Li2TeS3 (Cc)

This crystal was modelled from Ag2TeS3 (Cc) by replacing Ag by Li.

PBEsol: plane-wave DFT (our DFT code), gave the structure
HSE06: hybrid DFT (our DFT code), at the PBEsol geometry
PET-OMAD-S: machine-learned potential, relaxed for itself

Computing times, on virtual CPUs of a shared AMD EPYC server
Method | k-points | One run
PBEsol (our DFT code) | 5×5×4 | 58 s on 1 CPU
mBEEF (VASP) | 5×5×4 | not given
r2SCAN (our DFT code) | 5×5×4 | 58 s on 1 CPU
HISS (our DFT code) | 3×3×2 | 79 s on 1 CPU
HSE06 (our DFT code) | 3×3×2 | 67 s on 1 CPU
PET-OMAD-S | n/a | under 1 s on 1 CPU
One run is the wall time to compute the 12-atom cell from scratch, at fixed geometry with those k-points, plus any analysis of its bands, orbitals and charges, which differs between methods.

Spin-orbit coupling is left out of the properties listed below, though the crystal holds Te. The formation energy's elemental references include the S8 molecule.

The crystal is monoclinic (Cc). Its primitive cell in fractional coordinates:
a, b, c = 6.494, 6.494, 6.679 Å; α, β, γ = 99.79°, 99.79°, 120.44°
S 0.5015 0.006 0.8259
S 0.006 0.5015 0.3259
S 0.3168 0.1725 0.3187
S 0.1725 0.3168 0.8187
S 0.6594 0.8417 0.3284
S 0.8417 0.6594 0.8284
Li 0.9156 0.0845 0.0446
Li 0.0845 0.9156 0.5446
Li 0.7214 0.2503 0.5425
Li 0.2503 0.7214 0.0425
Te 0.5714 0.4017 0.0168
Te 0.4017 0.5714 0.5168

At 0 K, PBEsol finds no imaginary vibration at the zone centre.

Band gap (eV): PBEsol gives 1.34, HSE06 gives 2.04
Formation energy (eV/atom): PBEsol gives −0.729, PET-OMAD-S gives −0.709
Volume per atom (Å³): PBEsol gives 19.02, PET-OMAD-S gives 18.89
Mean static permittivity: PBEsol gives 26.4
Bulk modulus (GPa): PET-OMAD-S gives 33
Long-wavelength refractive index: PBEsol gives 3.21

In PBEsol the gap is indirect; the valence edge is mainly S p; the conduction edge is mainly Te p and S p. r2SCAN in our DFT code disagrees on the mean static permittivity, giving 10.7.

A sample of this composition has been made, with a cell that fits P21/c (Preitschaft et al., 2005).